Relaxed structures: SrBi2O6

Hydrostatic pressure was applied to SrBi2O6. The atoms and the lattice relaxed at each pressure.

SrBi2O6 (P-31m), relaxed in HSE06 (VASP):
{"group": "P-31m", "cell": {"a": 5.551, "c": 5.395}, "sites": [["Bi", "2d", "1/3", "2/3", 0.5], ["O", "6k", 0, 0.371, 0.2866], ["Sr", "1a", 0, 0, 0]]}

SrBi2O6 (P-31m), relaxed in MS-PBEl (VASP):
{"group": "P-31m", "cell": {"a": 5.629, "c": 5.494}, "sites": [["Bi", "2d", "1/3", "2/3", 0.5], ["O", "6k", 0, 0.3711, 0.2843], ["Sr", "1a", 0, 0, 0]]}

SrBi2O6 (P-31m), at 2.5 GPa, relaxed in HSE06 (VASP):
{"group": "P-31m", "cell": {"a": 5.527, "c": 5.274}, "sites": [["Bi", "2d", "1/3", "2/3", 0.5], ["O", "6k", 0, 0.3709, 0.2825], ["Sr", "1a", 0, 0, 0]]}

SrBi2O6 (P-31m), at 2.5 GPa, relaxed in PBEsol (VASP):
{"group": "P-31m", "cell": {"a": 5.556, "c": 5.219}, "sites": [["Bi", "2d", "1/3", "2/3", 0.5], ["O", "6k", 0, 0.37, 0.2754], ["Sr", "1a", 0, 0, 0]]}

SrBi2O6 (P-31m), at 2.5 GPa, relaxed in r2SCAN (VASP):
{"group": "P-31m", "cell": {"a": 5.562, "c": 5.243}, "sites": [["Bi", "2d", "1/3", "2/3", 0.5], ["O", "6k", 0, 0.3705, 0.2781], ["Sr", "1a", 0, 0, 0]]}

SrBi2O6 (P-31m), at 2.5 GPa, relaxed in MS-PBEl (VASP):
{"group": "P-31m", "cell": {"a": 5.598, "c": 5.363}, "sites": [["Bi", "2d", "1/3", "2/3", 0.5], ["O", "6k", 0, 0.3708, 0.2798], ["Sr", "1a", 0, 0, 0]]}

SrBi2O6 (P-31m), at 5 GPa, relaxed in HSE06 (VASP):
{"group": "P-31m", "cell": {"a": 5.507, "c": 5.169}, "sites": [["Bi", "2d", "1/3", "2/3", 0.5], ["O", "6k", 0, 0.3709, 0.2788], ["Sr", "1a", 0, 0, 0]]}

SrBi2O6 (P-31m), at 5 GPa, relaxed in PBEsol (VASP):
{"group": "P-31m", "cell": {"a": 5.537, "c": 5.104}, "sites": [["Bi", "2d", "1/3", "2/3", 0.5], ["O", "6k", 0, 0.3704, 0.2711], ["Sr", "1a", 0, 0, 0]]}

SrBi2O6 (P-31m), at 5 GPa, relaxed in r2SCAN (VASP):
{"group": "P-31m", "cell": {"a": 5.544, "c": 5.132}, "sites": [["Bi", "2d", "1/3", "2/3", 0.5], ["O", "6k", 0, 0.3709, 0.2741], ["Sr", "1a", 0, 0, 0]]}

SrBi2O6 (P-31m), at 5 GPa, relaxed in MS-PBEl (VASP):
{"group": "P-31m", "cell": {"a": 5.574, "c": 5.247}, "sites": [["Bi", "2d", "1/3", "2/3", 0.5], ["O", "6k", 0, 0.3709, 0.2757], ["Sr", "1a", 0, 0, 0]]}

SrBi2O6 (P-31m), at 7.5 GPa, relaxed in HSE06 (VASP):
{"group": "P-31m", "cell": {"a": 5.491, "c": 5.069}, "sites": [["Bi", "2d", "1/3", "2/3", 0.5], ["O", "6k", 0, 0.3712, 0.2751], ["Sr", "1a", 0, 0, 0]]}

SrBi2O6 (P-31m), at 7.5 GPa, relaxed in PBEsol (VASP):
{"group": "P-31m", "cell": {"a": 5.522, "c": 5.002}, "sites": [["Bi", "2d", "1/3", "2/3", 0.5], ["O", "6k", 0, 0.3709, 0.2673], ["Sr", "1a", 0, 0, 0]]}

SrBi2O6 (P-31m), at 7.5 GPa, relaxed in MS-PBEl (VASP):
{"group": "P-31m", "cell": {"a": 5.555, "c": 5.137}, "sites": [["Bi", "2d", "1/3", "2/3", 0.5], ["O", "6k", 0, 0.3713, 0.2717], ["Sr", "1a", 0, 0, 0]]}
